Hexagonal Hf4C2SiSn from first principles

The starting structure is a calculated one from the Open Quantum Materials Database.

How was it computed?
r2SCAN: meta-GGA DFT (our DFT code), gave the structure
PBEsol: plane-wave DFT (our DFT code), relaxed for itself

Computing times, on virtual CPUs of a shared AMD EPYC server
Method | k-points | One run
r2SCAN (our DFT code) | 14×14×3 | 88 s on 1 CPU
PBEsol (our DFT code) | 14×14×3 | 53 s on 1 CPU
MS2 (GPAW) | 14×14×3 | not given
r2SCAN-L (VASP) | 14×14×3 | not given
HSE06 (our DFT code) | 11×11×3 | 79 s on 8 CPUs
One run is the wall time to compute the 8-atom cell from scratch, at fixed geometry with those k-points, plus any analysis of its bands, orbitals and charges, which differs between methods.

The formation energy's elemental references include diamond-cubic C. The resistivity is only the part that phonons cause in a perfect, ordered crystal, by the Boltzmann equation with harmonic phonons and no thermal expansion. In tests, half of 74 compounds measured 1.1 to 2 times r2SCAN's value, or 1.2 to 2.1 times PBEsol's, in part from their defects. A quarter measured more, carbides often several times as much, and a few about a third less than was computed. Spin-orbit coupling is left out, and can matter with Hf: in tests with Ta, W, Re, Ir and Pt, leaving it out put the resistivity 4 to 36% low. The mean over directions is the inverse of the mean conductivity, and is near a polycrystal's value.

Where are the atoms?
data_Hf4C2SiSn
_symmetry_space_group_name_H-M 'P-6m2'
_symmetry_Int_Tables_number 187
_cell_length_a 3.302
_cell_length_b 3.302
_cell_length_c 13.875
_cell_angle_alpha 90
_cell_angle_beta 90
_cell_angle_gamma 120
loop_
_atom_site_label
_atom_site_fract_x
_atom_site_fract_y
_atom_site_fract_z
C1 0.3333 0.6667 0.2612
Si1 0 0 0.5
Sn1 0.6667 0.3333 0
Hf1 0.6667 0.3333 0.3526
Hf2 0 0 0.1727

What does the calculation predict?
Property | r2SCAN | PBEsol
Formation energy (eV/atom) | −0.869 | −0.857
Volume per atom (Å³) | 16.38 | 16.04
Resistivity from phonons at 300 K (mean over directions), in μΩ cm | 25.7 | 20.4
Bulk modulus (GPa) | n/a | 161

It has no band gap in r2SCAN, and the states at the Fermi level are mainly Hf d. It has none in HSE06 either.

What is known of its stability?
At 0 K, r2SCAN finds no imaginary vibration in a supercell of 400 atoms.